Tetragonal Lu2ZrIn from first principles

Lu2ZrIn was built from Sc2ZrIn (P4/mmm) by replacing Sc by Lu.

r2SCAN: meta-GGA DFT (our DFT code), gave the structure
HSE06: hybrid DFT (our DFT code), relaxed for itself
PBEsol: plane-wave DFT (our DFT code), relaxed for itself
revTPSS: meta-GGA DFT (VASP), at the r2SCAN geometry

Computing times, on virtual CPUs of a shared AMD EPYC server
Method | k-points | One run
r2SCAN (our DFT code) | 11×11×4 | 41 s on 1 CPU
r2SCAN (VASP) | 11×11×4 | not given
PBEsol (our DFT code) | 11×11×4 | 28 s on 1 CPU
revTPSS (VASP) | 11×11×4 | not given
HISS (our DFT code) | 9×9×3 | 65 s on 2 CPUs
HSE06 (our DFT code) | 9×9×3 | 57 s on 2 CPUs
One run is the wall time to compute the 4-atom cell from scratch, at fixed geometry with those k-points, plus any analysis of its bands, orbitals and charges, which differs between methods.

A machine-learned potential finds that this structure, once disturbed, distorts and gains at least 12 meV per atom. The Fermi velocity is from interpolated bands, which at times puts it 10 to 20% too low. HSE06 tends to make a metal's bands too wide and its moments too large, so a GGA is often nearer to measurement. The density of states is a broadened average over interpolated bands, and can be 20% or more from the value at the Fermi level itself. A review of the runs doubts the formation energy from revTPSS (VASP), as the reference from which the result counts may be unsound.

The crystal is tetragonal, P4/mmm (No. 123), with a = 3.436 Å, c = 8.605 Å. Its sites are Lu 2g (0, 0, 0.257); Zr 1c (1/2, 1/2, 0); In 1d (1/2, 1/2, 1/2).

At 0 K, r2SCAN finds no imaginary vibration at the zone centre.

Property | r2SCAN | HSE06 | PBEsol | revTPSS
Formation energy (eV/atom) | −0.277 | −0.255 | −0.233 | n/a
Volume per atom (Å³) | 25.39 | 25.86 | 24.44 | n/a
Bulk modulus (GPa) | n/a | 68 | 71 | n/a
Density of states at E_F (states/eV per atom) | 0.82 | 0.69 | 0.94 | 0.92
Shear modulus (GPa) | n/a | 43 | 42 | n/a
Debye temperature from elasticity (K) | n/a | 245 | 241 | n/a
Highest phonon at Γ (cm⁻¹) | 147 | 147 | 149 | n/a
Mean Fermi velocity (10⁵ m/s) | 3.8 | 4.5 | 3.2 | 3.4

It has no band gap in r2SCAN, and the states at the Fermi level are mainly Lu d and Zr d. It has none in HISS or HSE06 either. The machine-learned potential SevenNet-0 has no result, as it relaxes the parent to another structure.